Relaxed structures: SnSi3

In SnSi3, one Sn atom in 7 was replaced by Al, Ga or Sb. All runs used one cell of 28 atoms, in which the atoms and the lattice relaxed.

Al substituting for Sn in SnSi3 (R3m), 1 in 7, relaxed in r2SCAN (VASP):
{"group": "R3", "cell": {"a": 10.598, "c": 19.979}, "sites": [["Al", "3a", 0, 0, 0.8717], ["Si", "3a", 0, 0, 0.2577], ["Si", "3a", 0, 0, 0.3749], ["Si", "3a", 0, 0, 0.7481], ["Si", "9b", 0.0442, 0.2244, 0.9234], ["Si", "9b", 0.0474, 0.2376, 0.0405], ["Si", "9b", 0.0479, 0.2389, 0.4104], ["Si", "9b", 0.1427, 0.7143, 0.7441], ["Si", "9b", 0.1434, 0.7156, 0.2577], ["Si", "9b", 0.1444, 0.7137, 0.3749], ["Sn", "9b", 0.0493, 0.2418, 0.5406], ["Sn", "9b", 0.1439, 0.7189, 0.8742]]}

Al substituting for Sn in SnSi3 (R3m), 1 in 7, relaxed in PBEsol (GPAW):
{"group": "R3", "cell": {"a": 10.573, "c": 19.955}, "sites": [["Al", "3a", 0, 0, 0.8708], ["Si", "3a", 0, 0, 0.2577], ["Si", "3a", 0, 0, 0.3752], ["Si", "3a", 0, 0, 0.7474], ["Si", "9b", 0.0439, 0.2236, 0.9237], ["Si", "9b", 0.0474, 0.2376, 0.0409], ["Si", "9b", 0.0481, 0.239, 0.4105], ["Si", "9b", 0.1427, 0.7143, 0.7443], ["Si", "9b", 0.1432, 0.7157, 0.2575], ["Si", "9b", 0.1442, 0.7136, 0.3748], ["Sn", "9b", 0.0494, 0.2421, 0.5405], ["Sn", "9b", 0.1443, 0.7197, 0.8741]]}

Al substituting for Sn in SnSi3 (R3m), 1 in 7, relaxed in LDA (VASP):
{"group": "R3", "cell": {"a": 10.533, "c": 19.893}, "sites": [["Al", "3a", 0, 0, 0.1292], ["Si", "3a", 0, 0, 0.2523], ["Si", "3a", 0, 0, 0.6248], ["Si", "3a", 0, 0, 0.742], ["Si", "9b", 0.0469, 0.811, 0.2917], ["Si", "9b", 0.0476, 0.8094, 0.9226], ["Si", "9b", 0.0491, 0.81, 0.4088], ["Si", "9b", 0.1423, 0.4277, 0.2564], ["Si", "9b", 0.1431, 0.4292, 0.6259], ["Si", "9b", 0.1543, 0.444, 0.7429], ["Sn", "9b", 0.0532, 0.811, 0.7926], ["Sn", "9b", 0.1405, 0.4244, 0.1263]]}

Ga substituting for Sn in SnSi3 (R3m), 1 in 7, relaxed in r2SCAN (VASP):
{"group": "R3", "cell": {"a": 10.589, "c": 19.924}, "sites": [["Ga", "3a", 0, 0, 0.1279], ["Si", "3a", 0, 0, 0.2497], ["Si", "3a", 0, 0, 0.6252], ["Si", "3a", 0, 0, 0.7424], ["Si", "9b", 0.0469, 0.8114, 0.2911], ["Si", "9b", 0.0473, 0.8093, 0.9225], ["Si", "9b", 0.0489, 0.8106, 0.4087], ["Si", "9b", 0.142, 0.4278, 0.2566], ["Si", "9b", 0.1436, 0.4299, 0.6267], ["Si", "9b", 0.155, 0.4447, 0.7442], ["Sn", "9b", 0.0522, 0.8101, 0.7922], ["Sn", "9b", 0.1406, 0.4247, 0.1262]]}

Ga substituting for Sn in SnSi3 (R3m), 1 in 7, relaxed in PBEsol (GPAW):
{"group": "R3", "cell": {"a": 10.571, "c": 19.911}, "sites": [["Ga", "3a", 0, 0, 0.1287], ["Si", "3a", 0, 0, 0.2508], ["Si", "3a", 0, 0, 0.6249], ["Si", "3a", 0, 0, 0.7423], ["Si", "9b", 0.0468, 0.8112, 0.2913], ["Si", "9b", 0.0474, 0.8093, 0.9224], ["Si", "9b", 0.0488, 0.8103, 0.4089], ["Si", "9b", 0.1421, 0.4277, 0.2564], ["Si", "9b", 0.1433, 0.4296, 0.6263], ["Si", "9b", 0.1544, 0.444, 0.7438], ["Sn", "9b", 0.0526, 0.8105, 0.7924], ["Sn", "9b", 0.1405, 0.4247, 0.1263]]}

Ga substituting for Sn in SnSi3 (R3m), 1 in 7, relaxed in LDA (VASP):
{"group": "R3", "cell": {"a": 10.524, "c": 19.827}, "sites": [["Ga", "3a", 0, 0, 0.1286], ["Si", "3a", 0, 0, 0.2494], ["Si", "3a", 0, 0, 0.6249], ["Si", "3a", 0, 0, 0.7421], ["Si", "9b", 0.0467, 0.8115, 0.2909], ["Si", "9b", 0.0472, 0.8092, 0.9226], ["Si", "9b", 0.0489, 0.8107, 0.4084], ["Si", "9b", 0.1418, 0.4276, 0.2569], ["Si", "9b", 0.1436, 0.4301, 0.6266], ["Si", "9b", 0.1564, 0.4467, 0.7441], ["Sn", "9b", 0.053, 0.8104, 0.7923], ["Sn", "9b", 0.1402, 0.4242, 0.1265]]}

Sb substituting for Sn in SnSi3 (R3m), 1 in 7, relaxed in r2SCAN (VASP):
{"group": "R3", "cell": {"a": 10.664, "c": 19.956}, "sites": [["Sb", "3a", 0, 0, 0.8751], ["Si", "3a", 0, 0, 0.2573], ["Si", "3a", 0, 0, 0.3744], ["Si", "3a", 0, 0, 0.7417], ["Si", "9b", 0.0469, 0.2376, 0.4098], ["Si", "9b", 0.0471, 0.2367, 0.042], ["Si", "9b", 0.0477, 0.2406, 0.9246], ["Si", "9b", 0.142, 0.7149, 0.375], ["Si", "9b", 0.1426, 0.7141, 0.7438], ["Si", "9b", 0.1445, 0.7161, 0.2578], ["Sn", "9b", 0.0494, 0.2375, 0.5402], ["Sn", "9b", 0.1419, 0.7132, 0.874]]}

Sb substituting for Sn in SnSi3 (R3m), 1 in 7, relaxed in PBEsol (GPAW):
{"group": "R3", "cell": {"a": 10.655, "c": 19.869}, "sites": [["Sb", "3a", 0, 0, 0.875], ["Si", "3a", 0, 0, 0.2571], ["Si", "3a", 0, 0, 0.3747], ["Si", "3a", 0, 0, 0.742], ["Si", "9b", 0.0466, 0.2375, 0.4094], ["Si", "9b", 0.0469, 0.2364, 0.0424], ["Si", "9b", 0.0475, 0.2405, 0.9243], ["Si", "9b", 0.1421, 0.715, 0.3756], ["Si", "9b", 0.1424, 0.7139, 0.7437], ["Si", "9b", 0.145, 0.7164, 0.2578], ["Sn", "9b", 0.0497, 0.2376, 0.5399], ["Sn", "9b", 0.1417, 0.713, 0.874]]}

Sb substituting for Sn in SnSi3 (R3m), 1 in 7, relaxed in LDA (VASP):
{"group": "R3", "cell": {"a": 10.604, "c": 19.852}, "sites": [["Sb", "3a", 0, 0, 0.1251], ["Si", "3a", 0, 0, 0.2581], ["Si", "3a", 0, 0, 0.6254], ["Si", "3a", 0, 0, 0.7425], ["Si", "9b", 0.0473, 0.8091, 0.9231], ["Si", "9b", 0.0483, 0.8088, 0.2913], ["Si", "9b", 0.0498, 0.8117, 0.4085], ["Si", "9b", 0.1404, 0.4263, 0.7419], ["Si", "9b", 0.1425, 0.4292, 0.2573], ["Si", "9b", 0.1438, 0.4302, 0.6245], ["Sn", "9b", 0.0464, 0.8084, 0.7928], ["Sn", "9b", 0.1456, 0.4291, 0.1269]]}
